Relaxed structures: Ta4AlC3

The amount of Au in Ta4AlC3 was varied, by putting it in place of one Al atom in cells of 48 and 32 atoms. In each cell the atoms and the lattice relaxed.

Au substituting for Al in Ta4AlC3 (P63/mmc), 16.7% Au, relaxed in r2SCAN:
{"group": "P-62m", "cell": {"a": 5.41, "c": 24.261}, "sites": [["Al", "2c", "1/3", "2/3", 0], ["Al", "3g", 0, "1/3", 0.5], ["Au", "1a", 0, 0, 0], ["C", "2e", 0, 0, 0.3581], ["C", "4h", "1/3", "2/3", 0.3581], ["C", "6i", 0, 0.3346, 0.1426], ["C", "6i", 0, 0.6671, 0.2508], ["Ta", "2e", 0, 0, 0.1951], ["Ta", "4h", "1/3", "2/3", 0.1955], ["Ta", "6i", 0, 0.3334, 0.3055], ["Ta", "6i", 0, 0.6662, 0.094], ["Ta", "6i", 0, 0.6667, 0.4077]]}

Au substituting for Al in Ta4AlC3 (P63/mmc), 16.7% Au, relaxed in PBEsol:
{"group": "P-62m", "cell": {"a": 5.385, "c": 24.157}, "sites": [["Al", "2c", "1/3", "2/3", 0], ["Al", "3g", 0, 0.3333, 0.5], ["Au", "1a", 0, 0, 0], ["C", "2e", 0, 0, 0.3582], ["C", "4h", "1/3", "2/3", 0.3582], ["C", "6i", 0, 0.3345, 0.1425], ["C", "6i", 0, 0.6671, 0.2508], ["Ta", "2e", 0, 0, 0.1953], ["Ta", "4h", "1/3", "2/3", 0.1956], ["Ta", "6i", 0, 0.3334, 0.3054], ["Ta", "6i", 0, 0.6667, 0.4075], ["Ta", "6i", 0, 0.6667, 0.0941]]}

Au substituting for Al in Ta4AlC3 (P63/mmc), 16.7% Au, relaxed in HSE06:
{"group": "P-62m", "cell": {"a": 5.397, "c": 24.232}, "sites": [["Al", "2d", "1/3", "2/3", 0.5], ["Al", "3f", 0, 0.6667, 0], ["Au", "1b", 0, 0, 0.5], ["C", "2e", 0, 0, 0.142], ["C", "4h", "1/3", "2/3", 0.142], ["C", "6i", 0, 0.3329, 0.2491], ["C", "6i", 0, 0.6654, 0.3571], ["Ta", "2e", 0, 0, 0.3047], ["Ta", "4h", "1/3", "2/3", 0.3043], ["Ta", "6i", 0, 0.3333, 0.0926], ["Ta", "6i", 0, 0.3337, 0.4056], ["Ta", "6i", 0, 0.6666, 0.1945]]}

Au substituting for Al in Ta4AlC3 (P63/mmc), 25% Au, relaxed in r2SCAN:
{"group": "P-6m2", "cell": {"a": 3.128, "c": 48.379}, "sites": [["Al", "1b", 0, 0, 0.5], ["Al", "2h", "1/3", "2/3", 0.2504], ["Au", "1a", 0, 0, 0], ["C", "2g", 0, 0, 0.1794], ["C", "2g", 0, 0, 0.3213], ["C", "2h", "1/3", "2/3", 0.0714], ["C", "2h", "1/3", "2/3", 0.429], ["C", "2i", "2/3", "1/3", 0.1258], ["C", "2i", "2/3", "1/3", 0.3751], ["Ta", "2g", 0, 0, 0.0979], ["Ta", "2g", 0, 0, 0.4027], ["Ta", "2h", "1/3", "2/3", 0.1529], ["Ta", "2h", "1/3", "2/3", 0.3476], ["Ta", "2i", "2/3", "1/3", 0.0472], ["Ta", "2i", "2/3", "1/3", 0.2044], ["Ta", "2i", "2/3", "1/3", 0.2966], ["Ta", "2i", "2/3", "1/3", 0.4537]]}

Au substituting for Al in Ta4AlC3 (P63/mmc), 25% Au, relaxed in PBEsol:
{"group": "P-6m2", "cell": {"a": 3.113, "c": 48.18}, "sites": [["Al", "1b", 0, 0, 0.5], ["Al", "2h", "1/3", "2/3", 0.2503], ["Au", "1a", 0, 0, 0], ["C", "2g", 0, 0, 0.1794], ["C", "2g", 0, 0, 0.3212], ["C", "2h", "1/3", "2/3", 0.0713], ["C", "2h", "1/3", "2/3", 0.4291], ["C", "2i", "2/3", "1/3", 0.1257], ["C", "2i", "2/3", "1/3", 0.3751], ["Ta", "2g", 0, 0, 0.0979], ["Ta", "2g", 0, 0, 0.4027], ["Ta", "2h", "1/3", "2/3", 0.1528], ["Ta", "2h", "1/3", "2/3", 0.3476], ["Ta", "2i", "2/3", "1/3", 0.0472], ["Ta", "2i", "2/3", "1/3", 0.2042], ["Ta", "2i", "2/3", "1/3", 0.2966], ["Ta", "2i", "2/3", "1/3", 0.4536]]}

Au substituting for Al in Ta4AlC3 (P63/mmc), 25% Au, relaxed in r2SCAN+SOC:
{"group": "P-6m2", "cell": {"a": 3.126, "c": 48.345}, "sites": [["Al", "1b", 0, 0, 0.5], ["Al", "2h", "1/3", "2/3", 0.2503], ["Au", "1a", 0, 0, 0], ["C", "2g", 0, 0, 0.1792], ["C", "2g", 0, 0, 0.3212], ["C", "2h", "1/3", "2/3", 0.0712], ["C", "2h", "1/3", "2/3", 0.429], ["C", "2i", "2/3", "1/3", 0.1256], ["C", "2i", "2/3", "1/3", 0.3751], ["Ta", "2g", 0, 0, 0.0978], ["Ta", "2g", 0, 0, 0.4027], ["Ta", "2h", "1/3", "2/3", 0.1528], ["Ta", "2h", "1/3", "2/3", 0.3475], ["Ta", "2i", "2/3", "1/3", 0.0471], ["Ta", "2i", "2/3", "1/3", 0.2042], ["Ta", "2i", "2/3", "1/3", 0.2965], ["Ta", "2i", "2/3", "1/3", 0.4537]]}

Au substituting for Al in Ta4AlC3 (P63/mmc), 25% Au, relaxed in HSE06:
{"group": "P-6m2", "cell": {"a": 3.121, "c": 48.287}, "sites": [["Al", "1b", 0, 0, 0.5], ["Al", "2h", "1/3", "2/3", 0.2505], ["Au", "1a", 0, 0, 0], ["C", "2g", 0, 0, 0.1795], ["C", "2g", 0, 0, 0.3215], ["C", "2h", "1/3", "2/3", 0.0717], ["C", "2h", "1/3", "2/3", 0.429], ["C", "2i", "2/3", "1/3", 0.126], ["C", "2i", "2/3", "1/3", 0.3752], ["Ta", "2g", 0, 0, 0.0982], ["Ta", "2g", 0, 0, 0.4028], ["Ta", "2h", "1/3", "2/3", 0.1531], ["Ta", "2h", "1/3", "2/3", 0.3476], ["Ta", "2i", "2/3", "1/3", 0.0476], ["Ta", "2i", "2/3", "1/3", 0.2044], ["Ta", "2i", "2/3", "1/3", 0.2968], ["Ta", "2i", "2/3", "1/3", 0.4536]]}
